Relaxed structures: AgSnBi2Te4

Hydrostatic pressure was applied to AgSnBi2Te4. The atoms and the lattice relaxed at each pressure.

AgSnBi2Te4 (P2/m), relaxed in PBEsol (GPAW):
{"group": "P2/m", "cell": {"a": 7.56, "b": 4.38, "c": 7.62, "beta": 109.25}, "sites": [["Ag", "1a", 0, 0, 0], ["Bi", "1f", 0, 0.5, 0.5], ["Bi", "1g", 0.5, 0, 0.5], ["Sn", "1e", 0.5, 0.5, 0], ["Te", "2m", 0.2455, 0, 0.7627], ["Te", "2n", 0.2374, 0.5, 0.2335]]}

AgSnBi2Te4 (P2/m), relaxed in r2SCAN-L (VASP):
{"group": "P2/m", "cell": {"a": 7.711, "b": 4.482, "c": 7.718, "beta": 109.28}, "sites": [["Ag", "1a", 0, 0, 0], ["Bi", "1f", 0, 0.5, 0.5], ["Bi", "1g", 0.5, 0, 0.5], ["Sn", "1e", 0.5, 0.5, 0], ["Te", "2m", 0.2467, 0, 0.759], ["Te", "2n", 0.2432, 0.5, 0.2411]]}

AgSnBi2Te4 (P2/m), at 2 GPa, relaxed in r2SCAN (VASP):
{"group": "P2/m", "cell": {"a": 7.587, "b": 4.405, "c": 7.623, "beta": 109.24}, "sites": [["Ag", "1a", 0, 0, 0], ["Bi", "1f", 0, 0.5, 0.5], ["Bi", "1g", 0.5, 0, 0.5], ["Sn", "1e", 0.5, 0.5, 0], ["Te", "2m", 0.2468, 0, 0.7617], ["Te", "2n", 0.2409, 0.5, 0.2371]]}

AgSnBi2Te4 (P2/m), at 2 GPa, relaxed in r2SCAN-L (VASP):
{"group": "P2/m", "cell": {"a": 7.608, "b": 4.416, "c": 7.635, "beta": 109.25}, "sites": [["Ag", "1a", 0, 0, 0], ["Bi", "1f", 0, 0.5, 0.5], ["Bi", "1g", 0.5, 0, 0.5], ["Sn", "1e", 0.5, 0.5, 0], ["Te", "2m", 0.2469, 0, 0.7607], ["Te", "2n", 0.2416, 0.5, 0.2383]]}

AgSnBi2Te4 (P2/m), at 4 GPa, relaxed in r2SCAN (VASP):
{"group": "P2/m", "cell": {"a": 7.494, "b": 4.351, "c": 7.564, "beta": 109.21}, "sites": [["Ag", "1a", 0, 0, 0], ["Bi", "1f", 0, 0.5, 0.5], ["Bi", "1g", 0.5, 0, 0.5], ["Sn", "1e", 0.5, 0.5, 0], ["Te", "2m", 0.247, 0, 0.763], ["Te", "2n", 0.2397, 0.5, 0.2351]]}

AgSnBi2Te4 (P2/m), at 4 GPa, relaxed in PBEsol (GPAW):
{"group": "P2/m", "cell": {"a": 7.306, "b": 4.244, "c": 7.604, "beta": 108.84}, "sites": [["Ag", "1a", 0, 0, 0], ["Bi", "1f", 0, 0.5, 0.5], ["Bi", "1g", 0.5, 0, 0.5], ["Sn", "1e", 0.5, 0.5, 0], ["Te", "2m", 0.2459, 0, 0.7654], ["Te", "2n", 0.2353, 0.5, 0.2297]]}

AgSnBi2Te4 (P2/m), at 4 GPa, relaxed in r2SCAN-L (VASP):
{"group": "P2/m", "cell": {"a": 7.516, "b": 4.36, "c": 7.572, "beta": 109.21}, "sites": [["Ag", "1a", 0, 0, 0], ["Bi", "1f", 0, 0.5, 0.5], ["Bi", "1g", 0.5, 0, 0.5], ["Sn", "1e", 0.5, 0.5, 0], ["Te", "2m", 0.2471, 0, 0.7621], ["Te", "2n", 0.2403, 0.5, 0.2362]]}

AgSnBi2Te4 (P2/m), at 8 GPa, relaxed in r2SCAN (VASP):
{"group": "P2/m", "cell": {"a": 7.192, "b": 4.506, "c": 7.335, "beta": 111.99}, "sites": [["Ag", "1a", 0, 0, 0], ["Bi", "1f", 0, 0.5, 0.5], ["Bi", "1g", 0.5, 0, 0.5], ["Sn", "1e", 0.5, 0.5, 0], ["Te", "2m", 0.2464, 0, 0.7634], ["Te", "2n", 0.2381, 0.5, 0.2326]]}

AgSnBi2Te4 (P2/m), at 8 GPa, relaxed in PBEsol (GPAW):
{"group": "P2/m", "cell": {"a": 6.882, "b": 4.468, "c": 7.439, "beta": 112.46}, "sites": [["Ag", "1a", 0, 0, 0], ["Bi", "1f", 0, 0.5, 0.5], ["Bi", "1g", 0.5, 0, 0.5], ["Sn", "1e", 0.5, 0.5, 0], ["Te", "2m", 0.2443, 0, 0.7659], ["Te", "2n", 0.2349, 0.5, 0.2287]]}

AgSnBi2Te4 (P2/m), at 8 GPa, relaxed in r2SCAN-L (VASP):
{"group": "P2/m", "cell": {"a": 7.198, "b": 4.532, "c": 7.328, "beta": 112.24}, "sites": [["Ag", "1a", 0, 0, 0], ["Bi", "1f", 0, 0.5, 0.5], ["Bi", "1g", 0.5, 0, 0.5], ["Sn", "1e", 0.5, 0.5, 0], ["Te", "2m", 0.2466, 0, 0.7626], ["Te", "2n", 0.2386, 0.5, 0.2335]]}
